Relaxed structures: Cr

Films of Cr with (001) faces were cut to different thicknesses. Each has the bulk's composition, and bare surfaces. The in-plane lattice was held at the bulk's, and all atoms relaxed.

The (001) surface of Cr (Im-3m), 4.2 Å film, spin-polarized, relaxed in PBEsol (VASP) (doubtful):
3
Lattice="2.8125 0 0 0 2.8125 0 0 0 15.8122" pbc="T T F"
Cr 1.406 1.406 6.566
Cr 0 0 7.906
Cr 1.406 1.406 9.247

The (001) surface of Cr (Im-3m), 7.0 Å film, spin-polarized, relaxed in PBEsol (VASP) (doubtful):
5
Lattice="2.8125 0 0 0 2.8125 0 0 0 18.6244" pbc="T T F"
Cr 1.406 1.406 6.552
Cr 0 0 7.872
Cr 1.406 1.406 9.312
Cr 0 0 10.752
Cr 1.406 1.406 12.072

The (001) surface of Cr (Im-3m), 9.8 Å film, spin-polarized, relaxed in PBEsol (VASP) (doubtful):
7
Lattice="2.8125 0 0 0 2.8125 0 0 0 21.4366" pbc="T T F"
Cr 1.406 1.406 6.556
Cr 0 0 7.862
Cr 1.406 1.406 9.32
Cr 0 0 10.718
Cr 1.406 1.406 12.117
Cr 0 0 13.574
Cr 1.406 1.406 14.881

The (001) surface of Cr (Im-3m), 12.7 Å film, spin-polarized, relaxed in PBEsol (VASP) (doubtful):
9
Lattice="2.8125 0 0 0 2.8125 0 0 0 24.2487" pbc="T T F"
Cr 1.406 1.406 6.543
Cr 0 0 7.859
Cr 1.406 1.406 9.314
Cr 0 0 10.712
Cr 1.406 1.406 12.124
Cr 0 0 13.536
Cr 1.406 1.406 14.934
Cr 0 0 16.39
Cr 1.406 1.406 17.706
